Relaxed structures: Ba2WO5

In Ba2WO5, one W atom in 4 was replaced by Sn or Au. All runs used one cell of 32 atoms, in which the atoms and the lattice relaxed.

Ba2WO5 (Pnma), relaxed in r2SCAN+D3(BJ):
{"group": "Pnma", "cell": {"a": 7.382, "b": 5.716, "c": 11.494}, "sites": [["Ba", "4c", 0.0212, 0.25, 0.2147], ["Ba", "4c", 0.1762, 0.75, 0.4158], ["O", "4a", 0, 0, 0], ["O", "4c", 0.0254, 0.75, 0.1951], ["O", "4c", 0.2234, 0.25, 0.4097], ["O", "8d", 0.1762, 0.0096, 0.6151], ["W", "4c", 0.1782, 0.75, 0.0662]]}

Sn substituting for W in Ba2WO5 (Pnma), 1 in 4, spin-polarized, relaxed in PBEsol:
32
Lattice="0 -5.7096 0 -7.4138 0 -0.0035 -0.0054 0 -11.4867" pbc="T T T"
Sn -1.281 -4.282 -10.775
Ba -4.915 -4.282 -10.551
O -5.368 -1.427 -10.482
O -2.502 -2.788 -10.058
O -2.502 -0.067 -10.058
O -0.094 -4.282 -9.144
Ba -0.191 -1.427 -9.038
Ba -3.896 -1.427 -8.216
O -3.942 -4.282 -7.963
O -6.144 -5.663 -7.002
O -6.144 -2.902 -7.002
Ba -1.36 -4.282 -6.764
O -1.706 -1.427 -6.816
W -5.066 -4.282 -6.472
O -3.716 -5.709 -5.733
O -3.716 -2.856 -5.733
W -2.363 -1.427 -5.003
Ba -6.071 -1.427 -4.758
O -5.732 -4.282 -4.653
O -1.281 -2.806 -4.464
O -1.281 -0.049 -4.464
O -3.487 -1.427 -3.508
Ba -3.522 -4.282 -3.292
Ba -7.269 -4.282 -2.486
O -7.234 -1.427 -2.255
O -4.998 -2.809 -1.372
O -4.998 -0.045 -1.372
O -2.122 -4.282 -1.145
Ba -2.415 -1.427 -0.936
W -6.054 -1.427 -0.789
O -7.372 -2.807 -0.028
O -7.372 -0.047 -0.028

Sn substituting for W in Ba2WO5 (Pnma), 1 in 4, spin-polarized, relaxed in r2SCAN+D3(BJ):
32
Lattice="0 -5.7229 0 -7.4465 0 0.0311 0.0481 0 -11.5102" pbc="T T T"
Sn -1.181 -4.292 -10.795
Ba -4.75 -4.292 -10.618
O -5.261 -1.431 -10.563
O -2.344 -2.848 -9.932
O -2.344 -0.013 -9.932
O -7.204 -4.292 -9.265
Ba -0.065 -1.431 -9.015
Ba -3.887 -1.431 -8.194
O -4.033 -4.292 -7.967
O -6.206 -5.666 -6.948
O -6.206 -2.918 -6.948
Ba -1.399 -4.292 -6.822
O -1.698 -1.431 -6.827
W -5.108 -4.292 -6.452
O -3.736 -2.857 -5.737
O -3.736 -0.004 -5.737
W -2.364 -1.431 -5.013
Ba -6.092 -1.431 -4.697
O -5.749 -4.292 -4.621
O -1.28 -2.813 -4.501
O -1.28 -0.048 -4.501
O -3.434 -1.431 -3.485
Ba -3.531 -4.292 -3.293
Ba -7.351 -4.292 -2.487
O -7.368 -1.431 -2.167
O -5.086 -2.806 -1.444
O -5.086 -0.055 -1.444
O -2.214 -4.292 -1.048
Ba -2.433 -1.431 -0.895
W -6.084 -1.431 -0.786
O -7.402 -2.823 0.02
O -7.402 -0.038 0.02

Au substituting for W in Ba2WO5 (Pnma), 1 in 4, spin-polarized, relaxed in r2SCAN:
32
Lattice="0 -5.7231 0 -7.4317 0 -0.0066 -0.0103 0 -11.5416" pbc="T T T"
Au -1.225 -4.292 -10.817
Ba -4.852 -4.292 -10.646
O -5.352 -1.431 -10.583
O -2.381 -5.719 -10.117
O -2.381 -2.866 -10.117
O -0.116 -4.292 -9.19
Ba -0.147 -1.431 -9.077
Ba -3.883 -1.431 -8.238
O -3.975 -4.292 -8.031
O -6.149 -5.669 -7.052
O -6.149 -2.915 -7.052
Ba -1.364 -4.292 -6.795
O -1.7 -1.431 -6.82
W -5.071 -4.292 -6.516
O -3.732 -5.72 -5.777
O -3.732 -2.865 -5.777
W -2.389 -1.431 -5.014
Ba -6.117 -1.431 -4.78
O -5.765 -4.292 -4.7
O -1.319 -2.807 -4.461
O -1.319 -0.054 -4.461
O -3.517 -1.431 -3.533
Ba -3.558 -4.292 -3.304
Ba -7.344 -4.292 -2.487
O -7.277 -1.431 -2.251
O -5.06 -2.803 -1.414
O -5.06 -0.059 -1.414
O -2.245 -4.292 -1.026
Ba -2.371 -1.431 -0.911
W -6.085 -1.431 -0.814
O -7.429 -2.858 -0.033
O -7.429 -0.004 -0.033

Au substituting for W in Ba2WO5 (Pnma), 1 in 4, spin-polarized, relaxed in PBEsol:
32
Lattice="0 -5.6762 0 -7.3702 0 0.0031 0.0048 0 -11.4496" pbc="T T T"
Au -1.203 -4.257 -10.731
Ba -4.757 -4.257 -10.561
O -5.291 -1.419 -10.466
O -2.365 -2.828 -10.052
O -2.365 -0.01 -10.052
O -0.11 -4.257 -9.106
Ba -0.158 -1.419 -9.025
Ba -3.849 -1.419 -8.169
O -3.924 -4.257 -7.96
O -6.117 -5.636 -6.989
O -6.117 -2.879 -6.989
O -1.682 -1.419 -6.781
Ba -1.356 -4.257 -6.731
W -5.035 -4.257 -6.457
O -3.7 -2.838 -5.719
O -3.7 0 -5.719
W -2.359 -1.419 -4.97
Ba -6.06 -1.419 -4.735
O -5.712 -4.257 -4.632
O -1.283 -2.799 -4.423
O -1.283 -0.039 -4.423
O -3.484 -1.419 -3.481
Ba -3.517 -4.257 -3.272
Ba -7.263 -4.257 -2.458
O -7.215 -1.419 -2.242
O -4.995 -2.793 -1.392
O -4.995 -0.045 -1.392
O -2.222 -4.257 -1.026
Ba -2.336 -1.419 -0.894
W -6.028 -1.419 -0.793
O -7.369 -2.824 -0.026
O -7.369 -0.014 -0.026

Au substituting for W in Ba2WO5 (Pnma), 1 in 4, spin-polarized, relaxed in r2SCAN+D3(BJ):
32
Lattice="0 -5.7048 0 -7.389 0 -0.0033 -0.0051 0 -11.5011" pbc="T T T"
Au -1.209 -4.279 -10.767
Ba -4.813 -4.279 -10.615
O -5.294 -1.426 -10.557
O -2.358 -5.703 -10.059
O -2.358 -2.854 -10.059
O -0.082 -4.279 -9.156
Ba -0.131 -1.426 -9.04
Ba -3.858 -1.426 -8.213
O -3.949 -4.279 -8.005
O -6.123 -5.655 -7.026
O -6.123 -2.902 -7.026
Ba -1.354 -4.279 -6.779
O -1.679 -1.426 -6.8
W -5.045 -4.279 -6.492
O -3.709 -5.702 -5.754
O -3.709 -2.855 -5.754
W -2.368 -1.426 -4.996
Ba -6.085 -1.426 -4.752
O -5.738 -4.279 -4.678
O -1.297 -2.803 -4.448
O -1.297 -0.05 -4.448
O -3.488 -1.426 -3.51
Ba -3.535 -4.279 -3.289
Ba -7.309 -4.279 -2.48
O -7.261 -1.426 -2.243
O -5.036 -2.797 -1.429
O -5.036 -0.055 -1.429
O -2.25 -4.279 -1.002
Ba -2.374 -1.426 -0.897
W -6.057 -1.426 -0.818
O -7.383 -2.847 -0.026
O -7.383 -0.005 -0.026
